Relaxed structures from a DFT study of Na on Ta's site in LiTaO3 (R3c)

They can include metastable forms and reference structures, such as a clean host or a free molecule. Learned potentials proposed many of the starting structures, and made any amorphous part.

A periodic cell (Li16NaO48Ta15, charge -2), relaxed in r2SCAN:
80
Lattice="5.1374 -8.8982 0 -5.1374 -8.8982 0 -5.1374 -2.9661 -9.201" pbc="T T T"
Li -2.593 -7.489 -9.16
Li -5.134 -11.858 -9.146
Li -0.058 -11.905 -8.834
Ta -5.153 -14.841 -8.457
Ta -7.774 -10.477 -8.483
Ta -2.581 -10.406 -8.471
Ta -5.074 -5.948 -8.523
O -1.654 -15.152 -7.666
O -1.695 -11.771 -7.657
O -4.21 -19.363 -7.602
O -4.114 -7.306 -7.551
O -4.435 -4.497 -7.633
O -6.795 -15.011 -7.51
O -4.466 -13.313 -7.508
O -6.707 -11.739 -7.493
O -4.246 -10.603 -7.504
O -6.942 -8.939 -7.536
O -1.938 -8.845 -7.521
O -4.134 -16.124 -7.444
Li -2.488 -13.391 -7.1
Li -5.026 -8.936 -6.885
Li -0.104 -9.093 -6.779
Li -2.735 -4.319 -6.778
Ta -2.463 -16.493 -6.362
Ta -5.133 -11.916 -6.163
Ta -2.559 -7.395 -6.185
Na -0.096 -11.943 -6.136
O -2.766 -14.629 -5.361
O -1.49 -13.827 -5.379
O -6.021 -7.682 -5.258
O -3.537 -17.556 -5.215
O -6.062 -13.246 -5.182
O -3.481 -12.048 -5.159
O -5.777 -10.376 -5.189
O -0.751 -10.134 -5.163
O -3.567 -8.737 -5.216
O -0.936 -7.532 -5.209
O -3.264 -5.906 -5.214
O -3.293 -3.181 -5.183
Li -2.561 -10.351 -4.7
Li 2.523 -10.402 -4.608
Li -5.138 -6.062 -4.536
Li -0.213 -5.963 -4.364
Ta -0.046 -8.958 -3.936
Ta -5.138 -8.933 -3.896
Ta -2.647 -4.363 -3.933
Ta -2.614 -13.246 -3.733
O -4.268 -13.522 -2.959
O 0.66 -7.278 -3.011
O -1.639 -17.991 -2.922
O 0.848 -13.54 -2.938
O -1.798 -11.769 -2.926
O -4.106 -10.234 -2.927
O 1.018 -10.214 -2.933
O -4.525 -7.36 -2.94
O -1.577 -5.786 -2.932
O -1.627 -14.619 -2.832
O -1.641 -9.038 -2.818
O -1.927 -2.939 -2.84
Li -2.574 -7.346 -2.31
Li 0.076 -11.838 -2.223
Li 2.497 -7.385 -2.243
Li -0.057 -3.014 -2.195
Ta 0.004 -14.849 -1.562
Ta 2.575 -10.356 -1.588
Ta -2.555 -10.346 -1.583
Ta -0.054 -6.024 -1.605
O -3.533 -11.762 -0.708
O 1.868 -8.824 -0.68
O -3.452 -6.121 -0.658
O 1.627 -6.147 -0.661
O -0.621 -4.415 -0.718
O -1.003 -16.144 -0.621
O -0.622 -13.307 -0.577
O 1.54 -11.678 -0.616
O -0.935 -10.581 -0.58
O -3.273 -8.886 -0.596
O -1.014 -7.325 -0.639
O -0.925 -1.691 -0.635
Li -2.492 -4.388 -0.19

A periodic cell (Li16NaO48Ta15, charge +4), relaxed in HSE06:
80
Lattice="5.1374 -8.8982 0 -5.1374 -8.8982 0 -5.1374 -2.9661 -9.201" pbc="T T T"
Li -5.05 -11.991 -9.153
Li -2.552 -7.453 -9.187
Li -2.676 -16.307 -9.014
Ta -2.63 -10.461 -8.511
Ta -7.466 -10.433 -8.464
Ta -5.233 -5.976 -8.515
Ta -5.15 -14.829 -8.448
O -4.266 -18.803 -8.301
O -1.626 -11.729 -7.713
O -2.016 -8.866 -7.623
O -4.062 -16.069 -7.454
O -4.553 -13.284 -7.501
O -4.302 -10.641 -7.541
O -4.246 -7.325 -7.495
O -6.734 -15.154 -7.435
O -1.595 -14.973 -7.404
O -7.065 -8.87 -7.443
O -6.796 -11.736 -7.332
O -4.34 -4.534 -7.285
Li -5.27 -17.515 -7.17
Li -2.579 -13.281 -7.044
Li -7.54 -13.472 -6.781
Li -5.207 -8.979 -6.784
Na 0.054 -11.176 -6.466
Ta -2.768 -7.532 -6.316
Ta -2.559 -16.316 -6.089
Ta -5.107 -11.864 -6.141
O 0.377 -13.301 -5.919
O -0.884 -9.533 -5.321
O -0.956 -8.08 -5.341
O -3.755 -3.625 -5.304
O -3.129 -14.708 -5.152
O -6.114 -13.185 -5.155
O -3.383 -12.074 -5.244
O -5.746 -10.371 -5.158
O -3.628 -8.797 -5.199
O -6.048 -7.636 -5.158
O -3.531 -17.598 -5.092
O -2.996 -6.087 -5.117
Li -5.123 -14.833 -4.614
Li -4.97 -6.107 -4.605
Li -2.603 -10.309 -4.492
Li -2.45 -19.182 -4.429
Ta -2.804 -13.259 -3.793
Ta -5.142 -8.913 -3.826
Ta -2.525 -4.554 -3.821
Ta 0.094 -8.891 -3.665
O -1.571 -14.552 -3.033
O -1.912 -11.802 -2.958
O -1.986 -2.935 -2.962
O -1.652 -18.077 -2.902
O 0.999 -10.337 -2.933
O -4.088 -10.19 -2.851
O -4.52 -7.375 -2.87
O 0.648 -7.243 -2.942
O -1.575 -5.856 -2.86
O 0.995 -13.653 -2.808
O -4.35 -13.406 -2.833
O -1.561 -9.09 -2.776
Li -2.61 -7.496 -2.472
Li -5.225 -11.709 -2.299
Li 2.543 -7.489 -2.259
Li -0.004 -11.922 -2.238
Ta -0.22 -14.802 -1.693
Ta -2.572 -10.379 -1.495
Ta 2.546 -10.436 -1.545
Ta -0.018 -5.898 -1.526
O -1.181 -16.146 -0.78
O 1.836 -8.874 -0.723
O 1.597 -6.083 -0.669
O -0.65 -13.309 -0.602
O 1.57 -11.726 -0.569
O -0.923 -10.627 -0.563
O -0.97 -7.274 -0.566
O -0.922 -1.717 -0.6
O -3.582 -11.673 -0.503
O -3.159 -8.868 -0.513
O -0.737 -4.422 -0.524
O 1.376 -15.139 -0.275
Li -0.092 -17.675 -0.104

A periodic cell (Li16NaO48Ta15, charge +3, net moment 1 μB), relaxed in HSE06:
80
Lattice="5.1374 -8.8982 0 -5.1374 -8.8982 0 -5.1374 -2.9661 -9.201" pbc="T T T"
Li -2.726 -16.4 -9.124
Li -5.209 -11.906 -9.097
Li -0.059 -11.713 -8.992
Ta -5.295 -6.078 -8.66
Ta -5.137 -14.847 -8.46
Ta -2.608 -10.46 -8.528
Ta -7.786 -10.384 -8.375
O -1.697 -11.81 -7.733
O -4.256 -19.385 -7.566
O -1.982 -8.883 -7.59
O -4.092 -16.103 -7.461
O -6.754 -15.142 -7.483
O -4.558 -13.298 -7.505
O -4.245 -10.603 -7.517
O -7.102 -8.804 -7.466
O -4.243 -7.293 -7.537
O -1.571 -14.944 -7.427
O -6.695 -11.664 -7.426
O -4.217 -4.522 -7.409
Li -5.155 -17.748 -7.101
Li -2.658 -13.339 -7.035
Li -7.355 -13.397 -6.886
Li -5.242 -8.981 -6.846
Ta -2.767 -7.512 -6.35
Ta -5.103 -11.828 -6.179
O -4.578 -4.348 -6.156
Ta -2.555 -16.308 -6.119
Na -0.514 -11.296 -6.039
O -3.707 -3.569 -5.525
O -0.935 -9.407 -5.26
O -1 -7.963 -5.259
O -3.103 -14.673 -5.184
O -6.139 -13.17 -5.195
O -3.381 -12.078 -5.248
O -5.766 -10.356 -5.169
O -3.645 -8.775 -5.24
O -6.051 -7.619 -5.169
O -3.048 -6.041 -5.173
O -3.546 -17.531 -5.068
Li -5.066 -14.769 -4.593
Li -2.469 -19.136 -4.469
Li -2.708 -10.307 -4.441
Li -4.997 -6.134 -4.399
Ta -5.144 -8.905 -3.853
Ta -2.495 -4.593 -3.834
Ta -2.768 -13.306 -3.745
Ta 0.094 -8.859 -3.63
O -1.542 -14.547 -2.978
O 0.929 -13.61 -3.003
O -1.894 -11.758 -3.014
O 0.989 -10.341 -2.961
O -2.009 -2.942 -2.985
O -1.653 -18.061 -2.918
O -4.082 -10.191 -2.899
O -4.508 -7.375 -2.914
O 0.698 -7.219 -2.931
O -1.553 -5.854 -2.887
O -4.33 -13.438 -2.833
O -1.546 -9.047 -2.717
Li -5.218 -11.737 -2.433
Li -2.472 -16.277 -2.296
Li -0.035 -11.958 -2.265
Li -2.621 -7.448 -2.16
Ta 0.011 -14.838 -1.58
Ta 2.545 -10.408 -1.563
Ta -2.584 -10.367 -1.505
Ta -0.021 -6.028 -1.492
O -1.075 -16.117 -0.703
O 1.826 -8.851 -0.745
O -0.586 -13.297 -0.625
O -3.603 -11.698 -0.553
O 1.583 -11.705 -0.577
O -0.955 -10.641 -0.562
O -0.982 -7.277 -0.554
O -3.491 -6.175 -0.637
O 1.618 -6.074 -0.635
O -0.806 -4.453 -0.592
O -0.927 -1.71 -0.629
O -3.205 -8.881 -0.536
Li -2.496 -13.387 -0.056

A periodic cell (Li16NaO48Ta15, charge +2), relaxed in HSE06:
80
Lattice="5.1374 -8.8982 0 -5.1374 -8.8982 0 -5.1374 -2.9661 -9.201" pbc="T T T"
Li -5.185 -11.843 -9.122
Li -0.034 -11.741 -9.003
Ta -5.13 -6.115 -8.602
Ta -5.069 -14.808 -8.472
Ta -2.541 -10.464 -8.472
Ta -7.758 -10.388 -8.465
O -1.626 -11.797 -7.694
O -6.735 -15.113 -7.571
O -1.584 -15.058 -7.574
O -4.148 -19.416 -7.53
O -4.062 -16.096 -7.503
O -6.66 -11.639 -7.508
O -1.823 -8.909 -7.47
O -6.966 -8.844 -7.525
O -4.092 -7.321 -7.544
O -4.534 -13.291 -7.43
O -4.17 -10.575 -7.445
O -4.15 -4.679 -7.296
Li -7.368 -13.374 -7.107
Li -2.52 -13.361 -7.115
Li -5.061 -8.909 -6.857
Li 0.052 -9.114 -6.767
Ta -2.466 -16.423 -6.311
Ta -2.456 -7.557 -6.32
Ta -5.132 -11.778 -6.152
Na -0.114 -11.861 -6.113
O -4.401 -5.092 -5.965
O -3.248 -5.702 -5.407
O -2.935 -14.622 -5.288
O -1.742 -13.786 -5.342
O -3.583 -17.476 -5.207
O -6.342 -13.041 -5.226
O -5.779 -10.265 -5.183
O -3.553 -8.67 -5.211
O -6.062 -7.633 -5.195
O -3.598 -12.01 -5.053
O -0.748 -10.088 -5.113
O -1.006 -7.429 -5.126
Li -2.565 -10.322 -4.601
Li -2.472 -18.887 -4.391
Li -0.314 -14.893 -4.434
Li -0.046 -5.953 -4.435
Ta -5.063 -8.851 -3.872
Ta -0.061 -8.923 -3.901
Ta -2.68 -13.186 -3.666
Ta -2.456 -4.47 -3.729
O 0.899 -13.451 -3.102
O 1.086 -10.158 -2.957
O -4.508 -7.261 -2.956
O 0.683 -7.225 -2.961
O -1.581 -17.979 -2.887
O -4.34 -13.484 -2.884
O -1.85 -11.727 -2.877
O -4.074 -10.147 -2.897
O -1.6 -5.798 -2.865
O -1.929 -2.895 -2.891
O -1.619 -14.554 -2.826
O -1.608 -9.008 -2.759
Li -2.542 -16.28 -2.373
Li -5.13 -11.752 -2.277
Li 0.087 -11.81 -2.269
Li -2.584 -7.384 -2.205
Ta 0.008 -14.804 -1.563
Ta -2.531 -10.283 -1.528
Ta 2.612 -10.299 -1.547
Ta 0.108 -6.065 -1.537
O -0.55 -13.229 -0.653
O 1.89 -8.782 -0.664
O -3.455 -6.094 -0.661
O -0.971 -16.082 -0.607
O -3.56 -11.661 -0.617
O 1.591 -11.622 -0.609
O -3.254 -8.825 -0.556
O -0.96 -7.269 -0.611
O 1.693 -6.077 -0.577
O -0.642 -4.434 -0.638
O -0.899 -1.685 -0.579
O -0.938 -10.54 -0.527
Li -2.465 -13.287 -0.065
Li -2.57 -4.425 -0.081

A periodic cell (Li16NaO48Ta15, charge +1, net moment 1 μB), relaxed in HSE06:
80
Lattice="5.1374 -8.8982 0 -5.1374 -8.8982 0 -5.1374 -2.9661 -9.201" pbc="T T T"
Li -2.685 -16.357 -9.181
Li -5.188 -11.899 -9.143
Li -0.102 -11.767 -9.145
Li -2.549 -7.393 -9.123
Ta -5.224 -6.166 -8.636
Ta -5.145 -14.846 -8.48
Ta -2.595 -10.409 -8.497
Ta -7.779 -10.342 -8.406
O -1.745 -11.854 -7.809
O -4.247 -19.293 -7.611
O -4.079 -16.078 -7.487
O -6.772 -15.104 -7.512
O -4.578 -13.285 -7.514
O -4.236 -10.582 -7.491
O -1.91 -8.919 -7.482
O -7.058 -8.787 -7.495
O -4.129 -7.244 -7.503
O -1.56 -14.955 -7.434
O -6.716 -11.644 -7.432
O -4.25 -4.491 -7.407
Li -2.672 -13.369 -7.085
Li -7.376 -13.368 -6.934
Li -5.138 -8.891 -6.855
Li -5.11 -17.756 -6.839
Na -0.389 -11.471 -6.311
Ta -5.133 -11.822 -6.184
Ta -2.527 -7.502 -6.161
Ta -2.535 -16.297 -6.147
O -4.509 -4.449 -6.125
O -3.676 -3.591 -5.52
O -3.567 -17.549 -5.169
O -3.08 -14.68 -5.196
O -6.168 -13.159 -5.202
O -3.439 -12.108 -5.221
O -5.772 -10.344 -5.17
O -3.587 -8.765 -5.197
O -6.041 -7.631 -5.179
O -0.888 -7.538 -5.207
O -3.127 -6.031 -5.098
O -0.904 -10.089 -4.997
Li -5.109 -14.879 -4.666
Li -2.654 -10.408 -4.513
Li -2.516 -19.076 -4.419
Li -5.005 -6.144 -4.408
Ta -5.119 -8.909 -3.86
Ta -0.093 -8.943 -3.89
Ta -2.513 -4.57 -3.817
Ta -2.792 -13.314 -3.738
O -1.557 -14.563 -2.986
O 0.897 -13.564 -2.988
O -2.028 -2.918 -2.999
O -1.629 -18.033 -2.911
O -1.96 -11.809 -2.922
O -4.115 -10.21 -2.889
O 1.012 -10.222 -2.948
O -4.522 -7.366 -2.907
O 0.665 -7.247 -2.939
O -4.351 -13.445 -2.82
O -1.596 -5.803 -2.825
O -1.629 -9.009 -2.705
Li -2.538 -16.322 -2.333
Li -0.022 -11.863 -2.341
Li -0.114 -2.839 -2.321
Li -2.631 -7.408 -2.165
Ta -0.014 -14.809 -1.583
Ta 2.51 -10.353 -1.573
Ta 0.018 -6.115 -1.554
Ta -2.573 -10.321 -1.529
O -1.074 -16.102 -0.699
O 1.827 -8.808 -0.731
O -3.493 -6.137 -0.671
O -0.628 -13.293 -0.61
O 1.55 -11.687 -0.602
O -0.962 -10.611 -0.566
O -0.996 -7.301 -0.565
O 1.624 -6.062 -0.592
O -0.756 -4.491 -0.583
O -0.954 -1.758 -0.64
O -3.614 -11.662 -0.55
O -3.25 -8.865 -0.523

A periodic cell (Li16NaO48Ta15), relaxed in HSE06:
80
Lattice="5.1374 -8.8982 0 -5.1374 -8.8982 0 -5.1374 -2.9661 -9.201" pbc="T T T"
Li -2.626 -16.33 -9.198
Li -5.172 -11.887 -9.156
Li -2.557 -7.41 -9.127
Li -0.088 -11.825 -9.048
Ta -5.174 -6.103 -8.557
Ta -5.157 -14.844 -8.483
Ta -2.591 -10.412 -8.499
Ta -7.774 -10.335 -8.427
O -1.75 -11.833 -7.77
O -4.242 -19.217 -7.645
O -4.092 -16.075 -7.484
O -6.778 -15.091 -7.512
O -1.583 -14.978 -7.45
O -4.566 -13.285 -7.526
O -4.246 -10.586 -7.51
O -1.904 -8.915 -7.499
O -7.046 -8.785 -7.504
O -4.127 -7.292 -7.5
O -6.738 -11.647 -7.432
O -4.349 -4.524 -7.4
Li -2.648 -13.356 -7.044
Li -7.561 -13.35 -6.912
Li -5.132 -8.905 -6.87
Li 0.004 -8.828 -6.84
Na -0.253 -11.476 -6.336
Ta -2.538 -16.306 -6.156
Ta -5.154 -11.841 -6.198
Ta -2.525 -7.502 -6.165
O -4.687 -4.514 -6.003
O -3.69 -3.672 -5.437
O -3.552 -17.566 -5.17
O -3.073 -14.687 -5.2
O -6.15 -13.16 -5.2
O -3.447 -12.109 -5.234
O -5.769 -10.347 -5.18
O -3.574 -8.783 -5.202
O -6.039 -7.632 -5.192
O -0.859 -7.566 -5.243
O -3.077 -6.083 -5.06
O -0.888 -10.119 -4.998
Li -0.003 -5.985 -4.609
Li -2.648 -10.419 -4.537
Li -4.981 -6.097 -4.505
Li -2.526 -19.115 -4.423
Ta -5.123 -8.91 -3.87
Ta -0.086 -8.947 -3.899
Ta -2.544 -4.535 -3.852
Ta -2.784 -13.31 -3.754
O -1.562 -14.558 -2.983
O 0.901 -13.564 -2.958
O -2.023 -2.902 -3.005
O -1.628 -18.024 -2.917
O -1.952 -11.803 -2.933
O -4.123 -10.209 -2.889
O 1.01 -10.217 -2.943
O -4.523 -7.365 -2.923
O 0.648 -7.239 -2.942
O -4.331 -13.435 -2.834
O -1.588 -5.77 -2.841
O -1.632 -9.003 -2.721
Li -0.012 -11.855 -2.356
Li -2.566 -16.311 -2.31
Li -0.113 -2.86 -2.251
Li -2.615 -7.376 -2.202
Ta -0.011 -14.819 -1.589
Ta 2.525 -10.358 -1.572
Ta 0.004 -6.075 -1.557
Ta -2.576 -10.314 -1.538
O -1.057 -16.116 -0.694
O 1.837 -8.817 -0.725
O -3.477 -6.124 -0.695
O -0.63 -13.305 -0.602
O -3.594 -11.654 -0.552
O 1.552 -11.686 -0.606
O -0.957 -10.605 -0.58
O -0.993 -7.284 -0.574
O 1.632 -6.076 -0.619
O -0.693 -4.447 -0.577
O -0.958 -1.742 -0.632
O -3.247 -8.861 -0.526

A periodic cell (Li16NaO48Ta15, charge -1, net moment 1 μB), relaxed in HSE06:
80
Lattice="5.1374 -8.8982 0 -5.1374 -8.8982 0 -5.1374 -2.9661 -9.201" pbc="T T T"
Li -5.157 -11.899 -9.198
Li -2.582 -7.43 -9.151
Li -0.029 -11.922 -9.043
Ta -5.147 -14.857 -8.484
Ta -2.593 -10.418 -8.493
Ta -5.088 -5.919 -8.513
Ta -7.758 -10.37 -8.439
O -1.829 -11.867 -7.751
O -4.417 -4.45 -7.71
O -4.216 -19.253 -7.638
O -1.616 -15.044 -7.563
O -4.113 -16.086 -7.471
O -6.789 -15.054 -7.538
O -4.567 -13.297 -7.514
O -4.276 -10.582 -7.527
O -1.945 -8.893 -7.489
O -7.015 -8.825 -7.508
O -4.109 -7.258 -7.53
O -6.773 -11.698 -7.423
Li -7.761 -13.395 -7.023
Li -2.649 -13.415 -7.039
Li -5.107 -8.874 -6.913
Li -0.031 -8.934 -6.79
Na -0.216 -11.655 -6.466
Ta -2.492 -16.313 -6.218
Ta -5.161 -11.846 -6.204
Ta -2.545 -7.435 -6.191
O -2.959 -14.652 -5.264
O -3.529 -17.52 -5.186
O -6.217 -13.115 -5.192
O -3.475 -12.09 -5.237
O -5.764 -10.331 -5.199
O -0.767 -10.063 -5.166
O -3.554 -8.721 -5.197
O -6.015 -7.631 -5.215
O -0.914 -7.489 -5.225
O -3.175 -5.901 -5.193
O -0.13 -13.135 -4.937
O 0.98 -12.437 -4.907
Li -2.543 -10.389 -4.619
Li 0.054 -5.98 -4.527
Li -2.517 -19.076 -4.429
Li -5.036 -6.107 -4.446
Ta -5.112 -8.917 -3.879
Ta -0.067 -8.924 -3.938
Ta -2.682 -13.318 -3.809
Ta -2.523 -4.572 -3.802
O -1.887 -11.787 -2.99
O 1.011 -10.204 -2.97
O 0.648 -7.245 -2.973
O -2.022 -2.902 -3.022
O -1.631 -18.004 -2.942
O -1.533 -14.576 -2.927
O -4.254 -13.498 -2.938
O -4.118 -10.218 -2.918
O -4.515 -7.375 -2.91
O -1.57 -5.838 -2.871
O -1.629 -9.041 -2.814
O 1.036 -13.611 -2.739
Li 0.031 -11.866 -2.331
Li 2.533 -7.405 -2.312
Li -2.582 -7.438 -2.174
Li -0.07 -2.954 -2.201
Ta -2.552 -10.365 -1.586
Ta 2.528 -10.352 -1.599
Ta 0.01 -14.855 -1.535
Ta 0.018 -6.033 -1.53
O -3.545 -11.74 -0.7
O 1.841 -8.815 -0.738
O -3.446 -6.157 -0.653
O -0.63 -4.428 -0.704
O -0.955 -1.738 -0.71
O -1.021 -16.166 -0.627
O -0.633 -13.337 -0.564
O 1.554 -11.671 -0.613
O -0.93 -10.621 -0.616
O -3.182 -8.871 -0.59
O -0.959 -7.292 -0.578
O 1.675 -6.107 -0.646
Li -2.498 -4.431 -0.042

A periodic cell (Li16NaO48Ta15, charge -2), relaxed in HSE06:
80
Lattice="5.1374 -8.8982 0 -5.1374 -8.8982 0 -5.1374 -2.9661 -9.201" pbc="T T T"
Li -7.625 -7.398 -9.168
Li -2.574 -7.416 -9.155
Li 0.067 -11.897 -8.841
Ta -5.124 -14.836 -8.456
Ta -2.461 -10.39 -8.49
Ta -7.721 -10.317 -8.527
Ta -5.108 -5.936 -8.479
O -6.601 -11.635 -7.657
O -4.379 -4.492 -7.671
O -4.15 -19.387 -7.646
O -1.686 -11.747 -7.612
O -7.038 -8.808 -7.553
O -4.146 -16.153 -7.507
O -1.628 -15.061 -7.512
O -6.776 -15.018 -7.501
O -4.195 -10.457 -7.527
O -1.907 -8.842 -7.491
O -4.104 -7.262 -7.501
O -4.539 -13.313 -7.447
Li -7.714 -13.256 -7.109
Li -5.161 -8.782 -6.896
Li -2.34 -13.34 -6.786
Li -0.031 -9.115 -6.785
Ta -5.038 -11.684 -6.362
Ta -2.591 -16.319 -6.182
Ta -2.53 -7.387 -6.157
Na 0.113 -11.909 -6.137
O -2.676 -3.285 -5.367
O -6.506 -12.866 -5.349
O -5.733 -10.272 -5.258
O -3.53 -17.656 -5.21
O -3.271 -14.848 -5.21
O -3.592 -12.092 -5.218
O -0.722 -10.15 -5.169
O -3.54 -8.701 -5.183
O -6.071 -7.627 -5.214
O -0.923 -7.53 -5.176
O -3.226 -5.887 -5.16
O -1.136 -13.377 -5.147
Li -5.168 -5.942 -4.712
Li -2.522 -10.412 -4.617
Li -7.588 -10.313 -4.544
Li 0.143 -6.113 -4.367
Ta -2.498 -13.365 -3.93
Ta -0.034 -9.002 -3.926
Ta -5.111 -8.879 -3.89
Ta -2.634 -4.542 -3.727
O -4.296 -13.598 -3.004
O -1.568 -5.818 -2.955
O -1.625 -18.047 -2.936
O 0.827 -13.479 -2.923
O -1.953 -11.812 -2.936
O 1.029 -10.277 -2.935
O -4.143 -10.202 -2.921
O 0.654 -7.369 -2.925
O -4.512 -7.339 -2.928
O -1.621 -14.683 -2.81
O -1.617 -9.108 -2.835
O -1.954 -3.002 -2.83
Li 2.511 -7.454 -2.322
Li 0.009 -3.046 -2.252
Li -0.062 -11.812 -2.232
Li -2.493 -7.444 -2.203
Ta -0.039 -14.841 -1.575
Ta -2.592 -10.389 -1.589
Ta 2.575 -10.371 -1.562
Ta 0.106 -5.937 -1.608
O -3.565 -11.752 -0.678
O 1.902 -8.829 -0.664
O -0.999 -7.218 -0.715
O -3.468 -6.085 -0.709
O -0.613 -4.421 -0.663
O -0.949 -16.172 -0.59
O -0.628 -13.317 -0.581
O 1.556 -11.666 -0.57
O -0.944 -10.632 -0.613
O -3.19 -8.859 -0.637
O 1.699 -6.118 -0.637
O -0.948 -1.709 -0.618
Li -0.093 -8.864 -0.202

A periodic cell (Li16NaO48Ta15, charge -4), relaxed in HSE06:
80
Lattice="5.1374 -8.8982 0 -5.1374 -8.8982 0 -5.1374 -2.9661 -9.201" pbc="T T T"
Li -5.153 -11.803 -9.18
Li -2.608 -7.456 -9.187
Li -7.646 -7.428 -9.183
Li -0.001 -11.862 -8.935
Ta -5.14 -14.83 -8.486
Ta -7.74 -10.366 -8.484
Ta -2.569 -10.412 -8.477
Ta -5.108 -5.908 -8.479
O -4.211 -19.324 -7.668
O -1.712 -11.779 -7.667
O -4.349 -4.485 -7.672
O -4.13 -16.122 -7.486
O -6.761 -15.049 -7.486
O -1.608 -15.029 -7.469
O -4.509 -13.302 -7.492
O -6.723 -11.665 -7.469
O -4.244 -10.587 -7.521
O -1.938 -8.881 -7.473
O -7.054 -8.818 -7.524
O -4.115 -7.274 -7.518
Li -5.14 -8.897 -6.93
Li -2.457 -13.311 -6.806
Li -0.049 -9.059 -6.766
Li -2.685 -4.322 -6.756
Na -0.004 -11.869 -6.303
Ta -2.582 -16.303 -6.181
Ta -5.14 -11.883 -6.179
Ta -2.553 -7.405 -6.177
O -3.557 -17.619 -5.208
O -3.243 -14.806 -5.2
O -6.1 -13.195 -5.197
O -3.508 -12.063 -5.21
O -5.76 -10.337 -5.2
O -3.569 -8.714 -5.193
O -6.077 -7.628 -5.195
O -0.932 -7.581 -5.193
O -3.203 -5.897 -5.211
O -1.05 -13.3 -5.033
O -0.707 -10.229 -5.043
O -3.363 -3.165 -5.046
Li -2.587 -19.269 -4.626
Li -2.563 -10.401 -4.622
Li -5.113 -5.922 -4.628
Li -0.001 -5.929 -4.471
Ta -2.508 -13.356 -3.899
Ta -5.139 -8.896 -3.864
Ta -0.036 -8.942 -3.892
Ta -2.593 -4.388 -3.887
Li -0.007 -11.862 -3.759
O -1.626 -18.021 -2.903
O -4.245 -13.55 -2.923
O 0.903 -13.572 -2.923
O -1.94 -11.779 -2.931
O -4.124 -10.186 -2.901
O 1.037 -10.225 -2.924
O -4.524 -7.364 -2.91
O 0.662 -7.34 -2.923
O -1.552 -5.794 -2.924
O -1.625 -14.668 -2.791
O -1.619 -9.052 -2.797
O -1.887 -2.959 -2.8
Li -2.547 -7.363 -2.215
Li 2.516 -7.417 -2.209
Li 0.036 -3.003 -2.213
Ta -0.017 -14.8 -1.568
Ta -2.53 -10.384 -1.57
Ta 2.548 -10.408 -1.567
Ta 0.001 -5.928 -1.635
O -3.556 -11.738 -0.681
O 1.888 -8.84 -0.682
O -3.467 -6.103 -0.678
O -0.996 -16.132 -0.605
O -3.196 -8.859 -0.61
O -1.001 -7.234 -0.629
O 1.631 -6.144 -0.626
O -0.627 -4.409 -0.627
O -0.942 -1.691 -0.602
O -0.645 -13.332 -0.525
O 1.603 -11.685 -0.522
O -0.953 -10.562 -0.519

A periodic cell (Li16NaO48Ta15, charge -3, net moment 1 μB), relaxed in HSE06:
80
Lattice="5.1374 -8.8982 0 -5.1374 -8.8982 0 -5.1374 -2.9661 -9.201" pbc="T T T"
Li -5.138 -11.838 -9.159
Li -2.603 -7.464 -9.177
Li -0.031 -11.872 -8.942
Ta -5.147 -14.834 -8.483
Ta -7.758 -10.385 -8.468
Ta -2.575 -10.408 -8.481
Ta -5.09 -5.906 -8.491
O -4.225 -19.316 -7.662
O -1.72 -11.775 -7.673
O -4.346 -4.477 -7.683
O -4.121 -16.1 -7.467
O -6.764 -15.039 -7.488
O -1.598 -15.028 -7.5
O -4.521 -13.289 -7.498
O -4.249 -10.586 -7.515
O -1.936 -8.875 -7.481
O -7.051 -8.823 -7.524
O -4.108 -7.275 -7.525
O -6.741 -11.669 -7.448
Li -2.529 -13.319 -6.903
Li -5.121 -8.898 -6.916
Li -0.052 -9.034 -6.779
Li -2.681 -4.345 -6.772
Na -0.018 -11.869 -6.31
Ta -2.535 -16.319 -6.212
Ta -5.138 -11.879 -6.178
Ta -2.561 -7.41 -6.185
O -3.544 -17.575 -5.201
O -3.116 -14.737 -5.217
O -6.102 -13.19 -5.183
O -3.498 -12.068 -5.205
O -5.763 -10.341 -5.194
O -3.558 -8.72 -5.195
O -6.049 -7.645 -5.21
O -0.924 -7.577 -5.206
O -3.194 -5.9 -5.21
O -1.07 -13.462 -5.149
O -0.678 -10.234 -5.028
O -3.406 -3.164 -5.022
Li -2.544 -10.406 -4.646
Li 2.542 -10.367 -4.61
Li -5.057 -6.014 -4.559
Li -0.039 -5.95 -4.485
Ta -5.137 -8.914 -3.864
Ta -0.036 -8.912 -3.906
Ta -2.598 -4.39 -3.894
Ta -2.635 -13.351 -3.801
Li 0.097 -11.751 -3.594
O -1.878 -11.797 -2.988
O -1.616 -18.021 -2.902
O 0.869 -13.572 -2.946
O -4.274 -13.503 -2.915
O -4.106 -10.198 -2.908
O 1.048 -10.179 -2.916
O -4.538 -7.357 -2.92
O 0.661 -7.285 -2.946
O -1.562 -5.793 -2.904
O -1.655 -14.635 -2.787
O -1.616 -9.045 -2.802
O -1.909 -2.957 -2.8
Li -2.579 -7.367 -2.247
Li 2.511 -7.414 -2.215
Li -0.017 -2.968 -2.18
Ta -0.011 -14.801 -1.563
Ta -2.523 -10.368 -1.576
Ta 2.548 -10.399 -1.559
Ta -0.046 -5.975 -1.589
O -3.541 -11.745 -0.704
O 1.886 -8.827 -0.684
O -3.466 -6.114 -0.679
O -1.005 -16.124 -0.615
O -3.191 -8.869 -0.607
O -0.999 -7.267 -0.605
O 1.618 -6.135 -0.632
O -0.629 -4.414 -0.634
O -0.926 -1.693 -0.618
O -0.635 -13.333 -0.519
O 1.601 -11.674 -0.52
O -0.949 -10.567 -0.535
Li -2.508 -4.44 -0.007
